Relaxed structures: MgHfIrGa

In MgHfIrGa, every Ga atom was replaced by Al or In. Each began in the structure of MgHfIrGa, and the atoms and the lattice relaxed within its symmetry.

MgHfIrGa (F-43m), relaxed in BLYP (Quantum ESPRESSO):
{"group": "F-43m", "cell": {"a": 6.57}, "sites": [["Ga", "4d", 0.25, 0.25, 0.75], ["Hf", "4b", 0, 0, 0.5], ["Ir", "4c", 0.25, 0.25, 0.25], ["Mg", "4a", 0, 0, 0]]}

MgHfIrGa (F-43m), relaxed in MS0 (VASP):
{"group": "F-43m", "cell": {"a": 6.395}, "sites": [["Ga", "4d", 0.25, 0.25, 0.75], ["Hf", "4b", 0, 0, 0.5], ["Ir", "4c", 0.25, 0.25, 0.25], ["Mg", "4a", 0, 0, 0]]}

MgHfIrGa (F-43m), relaxed in SCAN (VASP):
{"group": "F-43m", "cell": {"a": 6.377}, "sites": [["Ga", "4d", 0.25, 0.25, 0.75], ["Hf", "4b", 0, 0, 0.5], ["Ir", "4c", 0.25, 0.25, 0.25], ["Mg", "4a", 0, 0, 0]]}

MgHfIrAl (F-43m), relaxed in r2SCAN (our DFT code):
{"group": "F-43m", "cell": {"a": 6.435}, "sites": [["Al", "4d", 0.25, 0.25, 0.75], ["Hf", "4b", 0, 0, 0.5], ["Ir", "4c", 0.25, 0.25, 0.25], ["Mg", "4a", 0, 0, 0]]}

MgHfIrAl (F-43m), relaxed in PBEsol (our DFT code):
{"group": "F-43m", "cell": {"a": 6.411}, "sites": [["Al", "4d", 0.25, 0.25, 0.75], ["Hf", "4b", 0, 0, 0.5], ["Ir", "4c", 0.25, 0.25, 0.25], ["Mg", "4a", 0, 0, 0]]}

MgHfIrAl (F-43m), relaxed in BLYP (Quantum ESPRESSO):
{"group": "F-43m", "cell": {"a": 6.553}, "sites": [["Al", "4d", 0.25, 0.25, 0.75], ["Hf", "4b", 0, 0, 0.5], ["Ir", "4c", 0.25, 0.25, 0.25], ["Mg", "4a", 0, 0, 0]]}

MgHfIrAl (F-43m), relaxed in MS0 (VASP):
{"group": "F-43m", "cell": {"a": 6.406}, "sites": [["Al", "4d", 0.25, 0.25, 0.75], ["Hf", "4b", 0, 0, 0.5], ["Ir", "4c", 0.25, 0.25, 0.25], ["Mg", "4a", 0, 0, 0]]}

MgHfIrAl (F-43m), relaxed in SCAN (VASP):
{"group": "F-43m", "cell": {"a": 6.381}, "sites": [["Al", "4d", 0.25, 0.25, 0.75], ["Hf", "4b", 0, 0, 0.5], ["Ir", "4c", 0.25, 0.25, 0.25], ["Mg", "4a", 0, 0, 0]]}

MgHfIrAl (F-43m), relaxed in HSE06 (our DFT code):
{"group": "F-43m", "cell": {"a": 6.426}, "sites": [["Al", "4d", 0.25, 0.25, 0.75], ["Hf", "4b", 0, 0, 0.5], ["Ir", "4c", 0.25, 0.25, 0.25], ["Mg", "4a", 0, 0, 0]]}

MgHfIrIn (F-43m), relaxed in r2SCAN (our DFT code):
{"group": "F-43m", "cell": {"a": 6.622}, "sites": [["Hf", "4b", 0, 0, 0.5], ["In", "4d", 0.25, 0.25, 0.75], ["Ir", "4c", 0.25, 0.25, 0.25], ["Mg", "4a", 0, 0, 0]]}

MgHfIrIn (F-43m), relaxed in PBEsol (our DFT code):
{"group": "F-43m", "cell": {"a": 6.59}, "sites": [["Hf", "4b", 0, 0, 0.5], ["In", "4d", 0.25, 0.25, 0.75], ["Ir", "4c", 0.25, 0.25, 0.25], ["Mg", "4a", 0, 0, 0]]}

MgHfIrIn (F-43m), relaxed in BLYP (Quantum ESPRESSO):
{"group": "F-43m", "cell": {"a": 6.757}, "sites": [["Hf", "4b", 0, 0, 0.5], ["In", "4d", 0.25, 0.25, 0.75], ["Ir", "4c", 0.25, 0.25, 0.25], ["Mg", "4a", 0, 0, 0]]}

MgHfIrIn (F-43m), relaxed in MS0 (VASP):
{"group": "F-43m", "cell": {"a": 6.586}, "sites": [["Hf", "4b", 0, 0, 0.5], ["In", "4d", 0.25, 0.25, 0.75], ["Ir", "4c", 0.25, 0.25, 0.25], ["Mg", "4a", 0, 0, 0]]}

MgHfIrIn (F-43m), relaxed in SCAN (VASP):
{"group": "F-43m", "cell": {"a": 6.555}, "sites": [["Hf", "4b", 0, 0, 0.5], ["In", "4d", 0.25, 0.25, 0.75], ["Ir", "4c", 0.25, 0.25, 0.25], ["Mg", "4a", 0, 0, 0]]}

MgHfIrIn (F-43m), relaxed in HSE06 (our DFT code):
{"group": "F-43m", "cell": {"a": 6.616}, "sites": [["Hf", "4b", 0, 0, 0.5], ["In", "4d", 0.25, 0.25, 0.75], ["Ir", "4c", 0.25, 0.25, 0.25], ["Mg", "4a", 0, 0, 0]]}

MgHfIrAl (F-43m), held on the lattice of MgHfIrGa, relaxed in r2SCAN (our DFT code):
{"group": "F-43m", "cell": {"a": 6.439}, "sites": [["Al", "4d", 0.25, 0.25, 0.75], ["Hf", "4b", 0, 0, 0.5], ["Ir", "4c", 0.25, 0.25, 0.25], ["Mg", "4a", 0, 0, 0]]}

MgHfIrAl (F-43m), held on the lattice of MgHfIrGa, relaxed in PBEsol (our DFT code):
{"group": "F-43m", "cell": {"a": 6.412}, "sites": [["Al", "4d", 0.25, 0.25, 0.75], ["Hf", "4b", 0, 0, 0.5], ["Ir", "4c", 0.25, 0.25, 0.25], ["Mg", "4a", 0, 0, 0]]}

MgHfIrAl (F-43m), held on the lattice of MgHfIrGa, relaxed in BLYP (Quantum ESPRESSO):
{"group": "F-43m", "cell": {"a": 6.57}, "sites": [["Al", "4d", 0.25, 0.25, 0.75], ["Hf", "4b", 0, 0, 0.5], ["Ir", "4c", 0.25, 0.25, 0.25], ["Mg", "4a", 0, 0, 0]]}

MgHfIrAl (F-43m), held on the lattice of MgHfIrGa, relaxed in MS0 (VASP):
{"group": "F-43m", "cell": {"a": 6.395}, "sites": [["Al", "4d", 0.25, 0.25, 0.75], ["Hf", "4b", 0, 0, 0.5], ["Ir", "4c", 0.25, 0.25, 0.25], ["Mg", "4a", 0, 0, 0]]}

MgHfIrAl (F-43m), held on the lattice of MgHfIrGa, relaxed in SCAN (VASP):
{"group": "F-43m", "cell": {"a": 6.377}, "sites": [["Al", "4d", 0.25, 0.25, 0.75], ["Hf", "4b", 0, 0, 0.5], ["Ir", "4c", 0.25, 0.25, 0.25], ["Mg", "4a", 0, 0, 0]]}

MgHfIrAl (F-43m), held on the lattice of MgHfIrGa, relaxed in HSE06 (our DFT code):
{"group": "F-43m", "cell": {"a": 6.441}, "sites": [["Al", "4d", 0.25, 0.25, 0.75], ["Hf", "4b", 0, 0, 0.5], ["Ir", "4c", 0.25, 0.25, 0.25], ["Mg", "4a", 0, 0, 0]]}
